Monoclinic RuCo3Ge2Si2 from first principles

The starting structure is that of CoGe (C2/m), with 1/2 of the Ge replaced by Si and 1/4 of the Co replaced by Ru in one ordered arrangement.

The geometry is from PBEsol (Quantum ESPRESSO, 40 Ry cutoff) under symmetry constraints. Values from the machine-learned potential MACE-MPA-0 follow a separate relaxation.

Computing times, on virtual CPUs of a shared server
Method | k-points | One run
PBEsol (Quantum ESPRESSO) | 11×11×8 | 3.2 min on 16 CPUs
r2SCAN (GPAW) | 11×11×8 | not given
MACE-MPA-0 | n/a | under 1 s on 1 CPU
One run is the wall time to compute the 8-atom cell from scratch, at fixed geometry with those k-points, plus any analysis of its bands, orbitals and charges, which differs between methods.

The density of states is a broadened average over interpolated bands, and can be 20% or more from the value at the Fermi level itself. The properties listed below are for a state with no moment on Co.

The crystal is monoclinic (Cm). Its primitive cell in POSCAR format:
RuCo3Ge2Si2
1.0
1.8472 5.7032 0.0017
-1.8472 5.7032 0.0017
0 -0.8492 4.8485
Si Co Ge Ru
2 3 2 1
Direct
0.1802 0.1802 0.8283
0.5722 0.5722 0.2917
0.0012 0.0012 0.0086
0.0061 0.0061 0.5045
0.1928 0.1928 0.3079
0.8146 0.8146 0.1696
0.4429 0.4429 0.732
0.7899 0.7899 0.6574

At 0 K, MACE-MPA-0 finds it unstable, with imaginary vibration in a supercell of 64 atoms (down to 46i cm⁻¹).

Formation energy (eV/atom): PBEsol gives −0.382, MACE-MPA-0 gives −0.335
Volume per atom (Å³): PBEsol gives 12.77, MACE-MPA-0 gives 13.23
Bulk modulus (GPa): MACE-MPA-0 gives 179
Density of states at E_F (states/eV per atom): PBEsol gives 0.58

It has no band gap in PBEsol, and the states at the Fermi level are mainly Co d and Ru d.